Relaxed structures: Rb2Pd3Te4

In Rb2Pd3Te4, a fraction x of the Rb atoms was replaced by K. Every composition used one cell of 18 atoms with 4 of these sites, and the atoms and the lattice relaxed.

Rb2Pd3Te4 (Fddd), relaxed in r2SCAN (VASP):
{"group": "Fddd", "origin": 2, "cell": {"a": 6.856, "b": 11.818, "c": 28.542}, "sites": [["Pd", "8b", 0.125, 0.125, 0.625], ["Pd", "16g", 0.125, 0.125, 0.3762], ["Rb", "16g", 0.125, 0.125, 0.0548], ["Te", "32h", 0.1185, 0.2922, 0.5638]]}

KRbPd3Te4 (Fdd2), relaxed in r2SCAN (VASP):
{"group": "Fdd2", "cell": {"a": 6.835, "b": 11.73, "c": 28.114}, "sites": [["K", "8a", 0, 0, 0.4301], ["Pd", "8a", 0, 0, 0.0001], ["Pd", "8a", 0, 0, 0.2485], ["Pd", "8a", 0, 0, 0.7514], ["Rb", "8a", 0, 0, 0.5697], ["Te", "16b", 0.0077, 0.1673, 0.9376], ["Te", "16b", 0.0081, 0.3321, 0.5625]]}
